Relaxed structures: ScInN2

Biaxial strain was applied to ScInN2 in the (001) plane. Positive strain is tensile. Indices refer to the conventional cell of the ordered crystal (C2/m). On the cubic axes of the simpler crystal in which Sc and In aren't told apart, (001) is of the type {311}. The atoms and the rest of the lattice relaxed, so that the only stress is the imposed one.

ScInN2 (C2/m), -0.8% biaxial strain in the (001) plane, relaxed in PBE (VASP):
{"group": "C2/m", "cell": {"a": 10.735, "b": 3.244, "c": 5.671, "beta": 98.9}, "sites": [["In", "4i", 0.126, 0.5, 0.8711], ["N", "2a", 0, 0, 0], ["N", "2d", 0, 0.5, 0.5], ["N", "4i", 0.2465, 0.5, 0.2628], ["Sc", "4i", 0.1242, 0, 0.3734]]}

ScInN2 (C2/m), +0.8% biaxial strain in the (001) plane, relaxed in PBE (VASP):
{"group": "C2/m", "cell": {"a": 10.909, "b": 3.296, "c": 5.61, "beta": 99.64}, "sites": [["In", "4i", 0.1258, 0.5, 0.8725], ["N", "2a", 0, 0, 0], ["N", "2d", 0, 0.5, 0.5], ["N", "4i", 0.2459, 0.5, 0.2623], ["Sc", "4i", 0.1243, 0, 0.3737]]}

ScInN2 (C2/m), +1.6% biaxial strain in the (001) plane, relaxed in PBE (VASP):
{"group": "C2/m", "cell": {"a": 10.995, "b": 3.323, "c": 5.583, "beta": 100.07}, "sites": [["In", "4i", 0.1257, 0.5, 0.8733], ["N", "2a", 0, 0, 0], ["N", "2d", 0, 0.5, 0.5], ["N", "4i", 0.2455, 0.5, 0.2621], ["Sc", "4i", 0.1245, 0, 0.374]]}

ScInN2 (C2/m), +1.6% biaxial strain in the (001) plane, other dimensions held, relaxed in PBE (VASP):
{"group": "C2/m", "cell": {"a": 10.995, "b": 3.323, "c": 5.642, "beta": 99.39}, "sites": [["In", "4i", 0.1258, 0.5, 0.8725], ["N", "2a", 0, 0, 0], ["N", "2d", 0, 0.5, 0.5], ["N", "4i", 0.2458, 0.5, 0.2624], ["Sc", "4i", 0.1245, 0, 0.3738]]}
